Relaxed structures: ZnAsP

In ZnAsP, every As atom was replaced by Sb or Bi. Each began in the structure of ZnAsP, and the atoms and the lattice relaxed within its symmetry.

ZnAsP (I212121), relaxed in AM05 (VASP):
{"group": "I2_12_12_1", "cell": {"a": 4.258, "b": 7.145, "c": 7.669}, "sites": [["As", "4b", 0.25, 0.0401, 0.5], ["P", "4c", 0, 0.25, 0.3144], ["Zn", "4a", 0.1382, 0.5, 0.75]]}

ZnAsP (I212121), relaxed in r2SCAN+SOC (our DFT code):
{"group": "I2_12_12_1", "cell": {"a": 4.295, "b": 7.192, "c": 7.753}, "sites": [["As", "4b", 0.25, 0.0428, 0.5], ["P", "4c", 0, 0.25, 0.3174], ["Zn", "4a", 0.1389, 0.5, 0.75]]}

ZnAsP (I212121), relaxed in HSE06 (our DFT code):
{"group": "I2_12_12_1", "cell": {"a": 4.316, "b": 7.233, "c": 7.746}, "sites": [["As", "4b", 0.25, 0.0453, 0.5], ["P", "4c", 0, 0.25, 0.3176], ["Zn", "4a", 0.1382, 0.5, 0.75]]}

ZnAsP (I212121), relaxed in LDA (CP2K):
{"group": "I2_12_12_1", "cell": {"a": 4.233, "b": 7.077, "c": 7.58}, "sites": [["As", "4b", 0.25, 0.0381, 0.5], ["P", "4c", 0, 0.25, 0.3132], ["Zn", "4a", 0.1386, 0.5, 0.75]]}

ZnSbP (I212121), relaxed in r2SCAN (our DFT code):
{"group": "I2_12_12_1", "cell": {"a": 4.495, "b": 7.201, "c": 8.393}, "sites": [["P", "4c", 0, 0.25, 0.3169], ["Sb", "4b", 0.25, 0.019, 0.5], ["Zn", "4a", 0.1562, 0.5, 0.75]]}

ZnSbP (I212121), relaxed in PBEsol (our DFT code):
{"group": "I2_12_12_1", "cell": {"a": 4.445, "b": 7.066, "c": 8.285}, "sites": [["P", "4c", 0, 0.25, 0.8152], ["Sb", "4b", 0.25, 0.0106, 0], ["Zn", "4a", 0.1537, 0.5, 0.25]]}

ZnSbP (I212121), relaxed in AM05 (VASP):
{"group": "I2_12_12_1", "cell": {"a": 4.452, "b": 7.112, "c": 8.273}, "sites": [["P", "4c", 0, 0.25, 0.3141], ["Sb", "4b", 0.25, 0.0133, 0.5], ["Zn", "4a", 0.1548, 0.5, 0.75]]}

ZnSbP (I212121), relaxed in r2SCAN+SOC (our DFT code):
{"group": "I2_12_12_1", "cell": {"a": 4.493, "b": 7.201, "c": 8.395}, "sites": [["P", "4c", 0, 0.25, 0.1831], ["Sb", "4b", 0.25, 0.4811, 0], ["Zn", "4a", 0.1563, 0, 0.75]]}

ZnSbP (I212121), relaxed in HSE06 (our DFT code):
{"group": "I2_12_12_1", "cell": {"a": 4.518, "b": 7.22, "c": 8.368}, "sites": [["P", "4c", 0, 0.25, 0.1831], ["Sb", "4b", 0.25, 0.4785, 0], ["Zn", "4a", 0.1548, 0, 0.75]]}

ZnSbP (I212121), relaxed in LDA (CP2K):
{"group": "I2_12_12_1", "cell": {"a": 4.418, "b": 7.025, "c": 8.255}, "sites": [["P", "4c", 0, 0.25, 0.3159], ["Sb", "4b", 0.25, 0.0099, 0.5], ["Zn", "4a", 0.1534, 0.5, 0.75]]}

ZnBiP (I212121), relaxed in PBEsol (our DFT code):
{"group": "I2_12_12_1", "cell": {"a": 4.529, "b": 7.036, "c": 8.576}, "sites": [["Bi", "4b", 0.25, 0.4926, 0], ["P", "4c", 0, 0.25, 0.6828], ["Zn", "4a", 0.1659, 0, 0.25]]}

ZnBiP (I212121), relaxed in AM05 (VASP):
{"group": "I2_12_12_1", "cell": {"a": 4.542, "b": 7.066, "c": 8.581}, "sites": [["Bi", "4b", 0.25, 0.4939, 0], ["P", "4c", 0, 0.25, 0.6834], ["Zn", "4a", 0.1677, 0, 0.25]]}

ZnBiP (I212121), relaxed in r2SCAN+SOC (our DFT code):
{"group": "I2_12_12_1", "cell": {"a": 4.569, "b": 7.174, "c": 8.717}, "sites": [["Bi", "4b", 0.25, 0.4992, 0], ["P", "4c", 0, 0.25, 0.1824], ["Zn", "4a", 0.1718, 0, 0.75]]}

ZnBiP (I212121), relaxed in HSE06 (our DFT code):
{"group": "I2_12_12_1", "cell": {"a": 4.607, "b": 7.158, "c": 8.669}, "sites": [["Bi", "4b", 0.25, 0.4971, 0.5], ["P", "4c", 0, 0.25, 0.6807], ["Zn", "4a", 0.1681, 0, 0.25]]}

ZnBiP (I212121), relaxed in LDA (CP2K):
{"group": "I2_12_12_1", "cell": {"a": 4.493, "b": 7.003, "c": 8.546}, "sites": [["Bi", "4b", 0.25, 0.4938, 0.5], ["P", "4c", 0, 0.25, 0.1822], ["Zn", "4a", 0.1648, 0, 0.75]]}

ZnSbP (I212121), held on the lattice of ZnAsP, relaxed in r2SCAN (our DFT code):
{"group": "I2_12_12_1", "cell": {"a": 4.295, "b": 7.194, "c": 7.753}, "sites": [["P", "4c", 0, 0.25, 0.198], ["Sb", "4b", 0.25, 0.4815, 0], ["Zn", "4a", 0.1585, 0, 0.75]]}

ZnSbP (I212121), held on the lattice of ZnAsP, relaxed in PBEsol (our DFT code):
{"group": "I2_12_12_1", "cell": {"a": 4.256, "b": 7.106, "c": 7.667}, "sites": [["P", "4c", 0, 0.25, 0.1995], ["Sb", "4b", 0.25, 0.4891, 0], ["Zn", "4a", 0.1585, 0, 0.75]]}

ZnSbP (I212121), held on the lattice of ZnAsP, relaxed in AM05 (VASP):
{"group": "I2_12_12_1", "cell": {"a": 4.258, "b": 7.146, "c": 7.668}, "sites": [["P", "4c", 0, 0.25, 0.2989], ["Sb", "4b", 0.25, 0.0136, 0.5], ["Zn", "4a", 0.1593, 0.5, 0.75]]}

ZnSbP (I212121), held on the lattice of ZnAsP, relaxed in r2SCAN+SOC (our DFT code):
{"group": "I2_12_12_1", "cell": {"a": 4.296, "b": 7.192, "c": 7.756}, "sites": [["P", "4c", 0, 0.25, 0.302], ["Sb", "4b", 0.25, 0.0184, 0.5], ["Zn", "4a", 0.1585, 0.5, 0.75]]}

ZnSbP (I212121), held on the lattice of ZnAsP, relaxed in HSE06 (our DFT code):
{"group": "I2_12_12_1", "cell": {"a": 4.313, "b": 7.231, "c": 7.743}, "sites": [["P", "4c", 0, 0.25, 0.1986], ["Sb", "4b", 0.25, 0.4776, 0], ["Zn", "4a", 0.1575, 0, 0.75]]}

ZnSbP (I212121), held on the lattice of ZnAsP, relaxed in LDA (CP2K):
{"group": "I2_12_12_1", "cell": {"a": 4.233, "b": 7.078, "c": 7.58}, "sites": [["P", "4c", 0, 0.25, 0.299], ["Sb", "4b", 0.25, 0.0121, 0.5], ["Zn", "4a", 0.159, 0.5, 0.75]]}
